MoWCO (P3m1)

This crystal was derived from TaWCN (P3m1; itself made from WN by substitution) by replacing N by O, then replacing Ta by Mo.

Method
PBE: plane-wave DFT (VASP), gave the structure
PET-OMAD-S: machine-learned potential, relaxed for itself
PBEsol: plane-wave DFT (Quantum ESPRESSO), relaxed for itself

Computing times, on virtual CPUs of a shared server
Method | k-points | One run
PBE (VASP) | 14×14×6 | not given
PBEsol (Quantum ESPRESSO) | 14×14×6 | 2.1 min on 4 CPUs
r2SCAN (GPAW) | 14×14×6 | not given
PET-OMAD-S | n/a | under 1 s on 1 CPU
One run is the wall time to compute the 4-atom cell from scratch, at fixed geometry with those k-points, plus any analysis of its bands, orbitals and charges, which differs between methods.

The density of states is a broadened average over interpolated bands, and can be 20% or more from the value at the Fermi level itself. The formation energy's elemental references include diamond-cubic C. The Fermi velocity is from interpolated bands, which at times puts it 10 to 20% too low.

Structure
{"space_group": "P3m1 (No. 156)", "abc_angstrom": [2.979, 2.979, 6.408], "angles": [90, 90, 120], "sites": [["C", "1b", 0.3333, 0.6667, 0.0276], ["O", "1c", 0.6667, 0.3333, 0.5284], ["Mo", "1b", 0.3333, 0.6667, 0.3335], ["W", "1c", 0.6667, 0.3333, 0.8605]]}

Properties
Formation energy (eV/atom): PBE gives −0.284, PBEsol gives −0.307
Volume per atom (Å³): PBE gives 12.32, PET-OMAD-S gives 11.89, PBEsol gives 11.92
Density of states at E_F (states/eV per atom): PBE gives 0.39, PBEsol gives 0.37
Highest phonon at Γ (cm⁻¹): PET-OMAD-S gives 797
Mean Fermi velocity (10⁵ m/s): PBE gives 2.9, PBEsol gives 3.2

It has no band gap in PBE, and the states at the Fermi level are mainly Mo d and W d.

Stability
At 0 K, local-orbital PBE in the program SIESTA finds no imaginary vibration at the zone centre, though PET-OMAD-S finds it unstable against strain.